Computed properties of RbCuTe (P63/mmc)

RbCuTe was built from KCuTe (P63/mmc) by replacing K by Rb.

We optimised the atoms and lattice with plane-wave r2SCAN in VASP, keeping the symmetry. We then ran the hybrid HSE06 (VASP) on the result. For comparison we relaxed it with PBEsol (VASP).

Computing times, on virtual CPUs of a shared Intel Xeon server
Method | k-points | One run
r2SCAN (VASP) | 6×6×3 | not given
PBEsol (VASP) | 6×6×3 | not given
MS2 (GPAW) | 6×6×3 | 2 min on 2 CPUs
HSE06 (VASP) | 4×4×2 | not given
HSE03 (VASP) | 4×4×2 | not given
One run is the wall time to compute the 6-atom cell from scratch, at fixed geometry with those k-points, plus any analysis of its bands, orbitals and charges, which differs between methods.

Spin-orbit coupling is left out of the properties listed below, though the crystal holds Te. For the thermal conductivity, force constants were fitted to randomly displaced supercells, with k-meshes of their own, for the phonons' Boltzmann equation with three-phonon, four-phonon and isotope scattering. The crystal is perfect, ordered and at its 0 K volume, and conduction and scattering by electrons are left out. With r2SCAN or PBEsol, half of about 90 measured crystals came within a fifth and nine in ten within a factor of 2, not counting the softest and most anharmonic, for which no value is given. Where no program gave Born charges under r2SCAN, PBEsol's were used, which in eleven tests changed a value by up to 4%. A learned potential lacks long-range dipole forces, and is typically 10 to 25% from DFT.

The crystal is hexagonal, P63/mmc (No. 194), with a = 4.467 Å, c = 10.755 Å. Its sites are Rb 2a (0, 0, 0); Cu 2c (1/3, 2/3, 1/4); Te 2d (2/3, 1/3, 1/4).

At 0 K, r2SCAN finds no imaginary vibration at the zone centre.

Property | r2SCAN | HSE06 | PBEsol
Band gap (eV) | 0.95 | 1.53 | 0.56
Formation energy (eV/atom) | −0.700 | n/a | −0.545
Volume per atom (Å³) | 30.98 | n/a | 30.00
Mean lattice thermal conductivity at 300 K (W/(m K)) | 2.63 | n/a | n/a
Bulk modulus (GPa) | n/a | n/a | 33
Harmonic-mean electron mass (m_e) | 0.143 | n/a | 0.099

In r2SCAN the gap is direct; the valence edge is mainly Cu d and Te p; the conduction edge is mainly Te s, Cu s and Cu d.